Relaxed structures: MgCd2ZnSe4

In MgCd2ZnSe4, every Se atom was replaced by S or Te. Each began in the structure of MgCd2ZnSe4, and the atoms and the lattice relaxed within its symmetry.

MgCd2ZnSe4 (Cm), relaxed in r2SCAN (VASP):
{"group": "Cm", "cell": {"a": 14.029, "b": 4.213, "c": 7.314, "beta": 99.91}, "sites": [["Cd", "2a", 0, 0, 0.0033], ["Cd", "2a", 0.4959, 0, 0.4949], ["Mg", "2a", 0.2508, 0, 0.7513], ["Se", "2a", 0.0659, 0, 0.6881], ["Se", "2a", 0.0737, 0.5, 0.1919], ["Se", "2a", 0.3043, 0, 0.4258], ["Se", "2a", 0.3081, 0.5, 0.9454], ["Zn", "2a", 0.2514, 0.5, 0.2493]]}

MgCd2ZnSe4 (Cm), relaxed in vdW-DF-C09 (SIESTA):
{"group": "Cm", "cell": {"a": 14.031, "b": 4.221, "c": 7.311, "beta": 99.94}, "sites": [["Cd", "2a", 0.0003, 0, 0.0042], ["Cd", "2a", 0.4956, 0, 0.4953], ["Mg", "2a", 0.2509, 0, 0.7509], ["Se", "2a", 0.0648, 0, 0.6878], ["Se", "2a", 0.073, 0.5, 0.1922], ["Se", "2a", 0.3045, 0, 0.4253], ["Se", "2a", 0.3089, 0.5, 0.9448], ["Zn", "2a", 0.252, 0.5, 0.2494]]}

MgCd2ZnS4 (Cm), relaxed in r2SCAN (VASP):
{"group": "Cm", "cell": {"a": 13.419, "b": 4.02, "c": 6.98, "beta": 99.88}, "sites": [["Cd", "2a", 0.4957, 0, 0.4946], ["Cd", "2a", 0.4998, 0.5, 0.0033], ["Mg", "2a", 0.2505, 0, 0.7512], ["S", "2a", 0.0668, 0, 0.6883], ["S", "2a", 0.0748, 0.5, 0.1922], ["S", "2a", 0.3037, 0, 0.4258], ["S", "2a", 0.3075, 0.5, 0.9452], ["Zn", "2a", 0.2513, 0.5, 0.2493]]}

MgCd2ZnS4 (Cm), relaxed in PBEsol (GPAW):
{"group": "Cm", "cell": {"a": 13.289, "b": 3.993, "c": 6.942, "beta": 99.88}, "sites": [["Cd", "2a", 0.0043, 0.5, 0.5057], ["Cd", "2a", 0.4997, 0.5, 0.9961], ["Mg", "2a", 0.2491, 0.5, 0.249], ["S", "2a", 0.1916, 0, 0.0527], ["S", "2a", 0.196, 0.5, 0.576], ["S", "2a", 0.4259, 0, 0.8078], ["S", "2a", 0.4349, 0.5, 0.3122], ["Zn", "2a", 0.2485, 0, 0.7505]]}

MgCd2ZnS4 (Cm), relaxed in vdW-DF-C09 (SIESTA):
{"group": "Cm", "cell": {"a": 13.388, "b": 4.027, "c": 6.985, "beta": 99.92}, "sites": [["Cd", "2a", 0.0043, 0.5, 0.5051], ["Cd", "2a", 0.4999, 0.5, 0.9958], ["Mg", "2a", 0.2491, 0.5, 0.2492], ["S", "2a", 0.1918, 0, 0.0547], ["S", "2a", 0.1959, 0.5, 0.5749], ["S", "2a", 0.4263, 0, 0.8077], ["S", "2a", 0.4346, 0.5, 0.3119], ["Zn", "2a", 0.2482, 0, 0.7506]]}

MgCd2ZnTe4 (Cm), relaxed in r2SCAN (VASP):
{"group": "Cm", "cell": {"a": 15.059, "b": 4.533, "c": 7.884, "beta": 99.9}, "sites": [["Cd", "2a", 0.0036, 0.5, 0.5052], ["Cd", "2a", 0.4993, 0.5, 0.9957], ["Mg", "2a", 0.2491, 0.5, 0.2496], ["Te", "2a", 0.1903, 0, 0.0523], ["Te", "2a", 0.1944, 0.5, 0.5757], ["Te", "2a", 0.4277, 0, 0.8083], ["Te", "2a", 0.4368, 0.5, 0.3124], ["Zn", "2a", 0.2487, 0, 0.7507]]}

MgCd2ZnTe4 (Cm), relaxed in PBEsol (GPAW):
{"group": "Cm", "cell": {"a": 14.885, "b": 4.486, "c": 7.817, "beta": 99.87}, "sites": [["Cd", "2a", 0.0036, 0.5, 0.506], ["Cd", "2a", 0.4988, 0.5, 0.9957], ["Mg", "2a", 0.2489, 0.5, 0.2498], ["Te", "2a", 0.1894, 0, 0.0498], ["Te", "2a", 0.1941, 0.5, 0.5772], ["Te", "2a", 0.4281, 0, 0.8086], ["Te", "2a", 0.4383, 0.5, 0.3132], ["Zn", "2a", 0.2488, 0, 0.7498]]}

MgCd2ZnTe4 (Cm), relaxed in vdW-DF-C09 (SIESTA):
{"group": "Cm", "cell": {"a": 15.032, "b": 4.529, "c": 7.86, "beta": 99.97}, "sites": [["Cd", "2a", 0.0036, 0.5, 0.5054], ["Cd", "2a", 0.4995, 0.5, 0.9958], ["Mg", "2a", 0.2491, 0.5, 0.2498], ["Te", "2a", 0.1898, 0, 0.0525], ["Te", "2a", 0.1937, 0.5, 0.5753], ["Te", "2a", 0.4283, 0, 0.8089], ["Te", "2a", 0.4377, 0.5, 0.3128], ["Zn", "2a", 0.2482, 0, 0.7496]]}

MgCd2ZnS4 (Cm), held on the lattice of MgCd2ZnSe4, relaxed in r2SCAN (VASP):
{"group": "Cm", "cell": {"a": 14.029, "b": 4.213, "c": 7.313, "beta": 99.9}, "sites": [["Cd", "2a", 0.0015, 0, 0.0039], ["Cd", "2a", 0.4969, 0, 0.4952], ["Mg", "2a", 0.2489, 0, 0.7522], ["S", "2a", 0.0653, 0, 0.688], ["S", "2a", 0.0739, 0.5, 0.1918], ["S", "2a", 0.3049, 0, 0.4256], ["S", "2a", 0.3082, 0.5, 0.9459], ["Zn", "2a", 0.2503, 0.5, 0.2474]]}

MgCd2ZnS4 (Cm), held on the lattice of MgCd2ZnSe4, relaxed in PBEsol (GPAW):
{"group": "Cm", "cell": {"a": 13.902, "b": 4.185, "c": 7.277, "beta": 99.88}, "sites": [["Cd", "2a", 0.0032, 0.5, 0.5051], ["Cd", "2a", 0.4981, 0.5, 0.9954], ["Mg", "2a", 0.2506, 0.5, 0.2478], ["S", "2a", 0.1906, 0, 0.0517], ["S", "2a", 0.1947, 0.5, 0.5765], ["S", "2a", 0.4267, 0, 0.8081], ["S", "2a", 0.4366, 0.5, 0.3125], ["Zn", "2a", 0.2496, 0, 0.7529]]}

MgCd2ZnS4 (Cm), held on the lattice of MgCd2ZnSe4, relaxed in vdW-DF-C09 (SIESTA):
{"group": "Cm", "cell": {"a": 14.028, "b": 4.221, "c": 7.311, "beta": 99.92}, "sites": [["Cd", "2a", 0.0016, 0, 0.0044], ["Cd", "2a", 0.4965, 0, 0.4951], ["Mg", "2a", 0.2497, 0, 0.7521], ["S", "2a", 0.0638, 0, 0.6874], ["S", "2a", 0.0729, 0.5, 0.1917], ["S", "2a", 0.3053, 0, 0.4247], ["S", "2a", 0.3094, 0.5, 0.9468], ["Zn", "2a", 0.2507, 0.5, 0.2479]]}
